Relaxed structures: TmPt3

Films of TmPt3 with (111) faces were cut to different thicknesses. Each has the bulk's composition, and bare surfaces. The in-plane lattice was held at the bulk's, and all atoms relaxed.

TmPt3 (Pm-3m), spin-polarized, relaxed in PBEsol (our DFT code):
{"group": "Pm-3m", "cell": {"a": 4.041}, "sites": [["Pt", "3c", 0, 0.5, 0.5], ["Tm", "1a", 0, 0, 0]]}

TmPt3 (Pm-3m), spin-polarized, relaxed in r2SCAN (VASP):
{"group": "Pm-3m", "cell": {"a": 4.073}, "sites": [["Pt", "3c", 0, 0.5, 0.5], ["Tm", "1a", 0, 0, 0]]}

The (111) surface of TmPt3 (Pm-3m), 4.7 Å film, spin-polarized, relaxed in PBEsol (our DFT code):
8
Lattice="5.7142 0 0 -2.8571 4.9486 0 0 0 15.3329" pbc="T T F"
Tm 2.857 1.65 6.176
Pt 0 1.728 6.628
Pt -1.36 4.084 6.628
Pt 1.36 4.084 6.628
Pt 1.497 0.864 8.705
Pt 4.217 0.864 8.705
Pt 2.857 3.22 8.705
Tm 0 3.299 9.157

The (111) surface of TmPt3 (Pm-3m), 4.7 Å film, spin-polarized, relaxed in r2SCAN (our DFT code):
8
Lattice="5.7614 0 0 -2.8807 4.9895 0 0 0 15.3329" pbc="T T F"
Tm 2.881 1.663 6.225
Pt 0 1.74 6.609
Pt -1.373 4.119 6.609
Pt 1.373 4.119 6.609
Pt 1.507 0.87 8.724
Pt 4.254 0.87 8.724
Pt 2.881 3.249 8.724
Tm 0 3.326 9.108
